Computed properties of Mg3Sc3Pd2Au (P-62m)

The starting structure is a calculated one from the Open Quantum Materials Database.

We optimised the atoms and lattice with plane-wave r2SCAN in our DFT code, keeping the symmetry. We then ran the hybrid HSE06 (our DFT code) on the result. For comparison we relaxed it with PBEsol (our DFT code) and the machine-learned potential PET-OMat-S.

Computing times, on virtual CPUs of a shared AMD EPYC server
Method | k-points | One run
r2SCAN (our DFT code) | 5×5×8 | 66 s on 1 CPU
r2SCAN (VASP) | 5×5×8 | not given
PBEsol (our DFT code) | 5×5×8 | 37 s on 1 CPU
r2SCAN+SOC (our DFT code) | 5×5×8 | 87 s on 2 CPUs
TM (VASP) | 5×5×8 | not given
HSE06 (our DFT code) | 5×5×8 | 2.8 min on 6 CPUs
HSE12 (our DFT code) | 5×5×8 | 2.1 min on 6 CPUs
PET-OMat-S | n/a | under 1 s on 1 CPU
One run is the wall time to compute the 9-atom cell from scratch, at fixed geometry with those k-points, plus any analysis of its bands, orbitals and charges, which differs between methods.

HSE06 tends to make a metal's bands too wide and its moments too large, so a GGA is often nearer to measurement. The density of states is a broadened average over interpolated bands, and can be 20% or more from the value at the Fermi level itself.

data_Mg3Sc3Pd2Au
_symmetry_space_group_name_H-M 'P-62m'
_symmetry_Int_Tables_number 189
_cell_length_a 7.187
_cell_length_b 7.187
_cell_length_c 3.927
_cell_angle_alpha 90
_cell_angle_beta 90
_cell_angle_gamma 120
loop_
_atom_site_label
_atom_site_fract_x
_atom_site_fract_y
_atom_site_fract_z
Mg1 0 0.7433 0.5
Sc1 0 0.4111 0
Pd1 0.3333 0.6667 0.5
Au1 0 0 0

Formation energy (eV/atom): r2SCAN gives −0.621, PBEsol gives −0.586, PET-OMat-S gives −0.607
Volume per atom (Å³): r2SCAN gives 19.51, PBEsol gives 19.13, PET-OMat-S gives 19.84
Bulk modulus (GPa): PBEsol gives 86, PET-OMat-S gives 78
Density of states at E_F (states/eV per atom): r2SCAN gives 0.83, HSE06 gives 0.68, PBEsol gives 0.88
Highest phonon at Γ (cm⁻¹): PBEsol gives 314, PET-OMat-S gives 294

It has no band gap in r2SCAN. It has none in HSE06 or HSE12 either.

At 0 K, PBEsol finds no imaginary vibration at the zone centre.